Relaxed structures: Mo2V2SeTe7

The amount of Fe in Mo2V2SeTe7 was varied, by putting it in place of one Mo atom (site 1 of 2) in cells of 36 and 24 atoms. In each cell the atoms and the lattice relaxed.

Fe substituting for Mo (site 1 of 2) in Mo2V2SeTe7 (P3m1), 16.7% Fe, spin-polarized, relaxed in r2SCAN+rVV10:
{"group": "P31m", "cell": {"a": 6.148, "c": 27.624}, "sites": [["Fe", "1a", 0, 0, 0.8819], ["Mo", "2b", "1/3", "2/3", 0.882], ["Mo", "3c", 0, 0.6659, 0.6271], ["Se", "1a", 0, 0, 0.0628], ["Se", "2b", "1/3", "2/3", 0.0621], ["Te", "1a", 0, 0, 0.1803], ["Te", "1a", 0, 0, 0.5622], ["Te", "1a", 0, 0, 0.6915], ["Te", "2b", "1/3", "2/3", 0.1802], ["Te", "2b", "1/3", "2/3", 0.5621], ["Te", "2b", "1/3", "2/3", 0.692], ["Te", "3c", 0, 0.6667, 0.3085], ["Te", "3c", 0, 0.6667, 0.435], ["Te", "3c", 0, 0.6775, 0.8188], ["Te", "3c", 0, 0.6781, 0.9453], ["V", "1a", 0, 0, 0.3717], ["V", "2b", "1/3", "2/3", 0.3717], ["V", "3c", 0, 0.6664, 0.1151]]}

Fe substituting for Mo (site 1 of 2) in Mo2V2SeTe7 (P3m1), 16.7% Fe, spin-polarized, relaxed in rVV10:
{"group": "P31m", "cell": {"a": 6.219, "c": 27.709}, "sites": [["Fe", "1a", 0, 0, 0.8818], ["Mo", "2b", "1/3", "2/3", 0.882], ["Mo", "3c", 0, 0.6655, 0.627], ["Se", "1a", 0, 0, 0.0625], ["Se", "2b", "1/3", "2/3", 0.0618], ["Te", "1a", 0, 0, 0.1813], ["Te", "1a", 0, 0, 0.5611], ["Te", "1a", 0, 0, 0.6924], ["Te", "2b", "1/3", "2/3", 0.1812], ["Te", "2b", "1/3", "2/3", 0.5608], ["Te", "2b", "1/3", "2/3", 0.6931], ["Te", "3c", 0, 0.6667, 0.3075], ["Te", "3c", 0, 0.6667, 0.4356], ["Te", "3c", 0, 0.68, 0.818], ["Te", "3c", 0, 0.6803, 0.946], ["V", "1a", 0, 0, 0.3715], ["V", "2b", "1/3", "2/3", 0.3715], ["V", "3c", 0, 0.6662, 0.1153]]}

Fe substituting for Mo (site 1 of 2) in Mo2V2SeTe7 (P3m1), 25% Fe, spin-polarized, relaxed in r2SCAN+rVV10:
24
Lattice="3.5553 0 0 -1.7776 -3.079 0 0 0 -54.8613" pbc="T T T"
Te 0 -2.053 -53.394
Mo 1.778 -1.026 -51.606
Te 0 -2.053 -49.816
Te 1.778 -1.026 -46.336
Mo 0 -2.053 -44.546
Te 1.778 -1.026 -42.756
Te 0 -2.053 -39.247
V 1.778 -1.026 -37.5
Te 0 -2.053 -35.754
Te 1.778 -1.026 -32.221
V 0 -2.053 -30.424
Se 1.778 -1.026 -28.972
Te 0 -2.053 -25.819
Fe 1.778 -1.026 -24.198
Te 0 -2.053 -22.581
Te 1.778 -1.026 -19.161
Mo 0 -2.053 -17.374
Te 1.778 -1.026 -15.581
Te 0 -2.053 -12.073
V 1.778 -1.026 -10.326
Te 0 -2.053 -8.581
Te 1.778 -1.026 -5.041
V 0 -2.053 -3.243
Se 1.778 -1.026 -1.788

Fe substituting for Mo (site 1 of 2) in Mo2V2SeTe7 (P3m1), 25% Fe, spin-polarized, relaxed in rVV10:
24
Lattice="3.5954 0 0 -1.7977 -3.1137 0 0 0 -55.1027" pbc="T T T"
Te 0 -2.076 -53.656
Mo 1.798 -1.038 -51.833
Te 0 -2.076 -50.008
Te 1.798 -1.038 -46.56
Mo 0 -2.076 -44.735
Te 1.798 -1.038 -42.909
Te 0 -2.076 -39.441
V 1.798 -1.038 -37.668
Te 0 -2.076 -35.896
Te 1.798 -1.038 -32.402
V 0 -2.076 -30.577
Se 1.798 -1.038 -29.102
Te 0 -2.076 -25.926
Fe 1.798 -1.038 -24.306
Te 0 -2.076 -22.689
Te 1.798 -1.038 -19.253
Mo 0 -2.076 -17.431
Te 1.798 -1.038 -15.601
Te 0 -2.076 -12.135
V 1.798 -1.038 -10.362
Te 0 -2.076 -8.591
Te 1.798 -1.038 -5.096
V 0 -2.076 -3.265
Se 1.798 -1.038 -1.79
